Relaxed structures: Fe3CoNi3

In Fe3CoNi3, every Ni atom was replaced by Mn or Pd. Each began in the structure of Fe3CoNi3, and the atoms and the lattice relaxed within its symmetry.

Fe3CoPd3 (Imm2), held on the lattice of Fe3CoNi3, spin-polarized, relaxed in PBEsol (VASP):
{"group": "Imm2", "cell": {"a": 2.462, "b": 3.477, "c": 17.566}, "sites": [["Co", "2a", 0, 0, 0.4284], ["Fe", "2a", 0, 0, 0.2867], ["Fe", "2a", 0, 0, 0.7181], ["Fe", "2a", 0, 0, 0.9947], ["Pd", "2a", 0, 0, 0.1481], ["Pd", "2a", 0, 0, 0.5666], ["Pd", "2a", 0, 0, 0.8573]]}
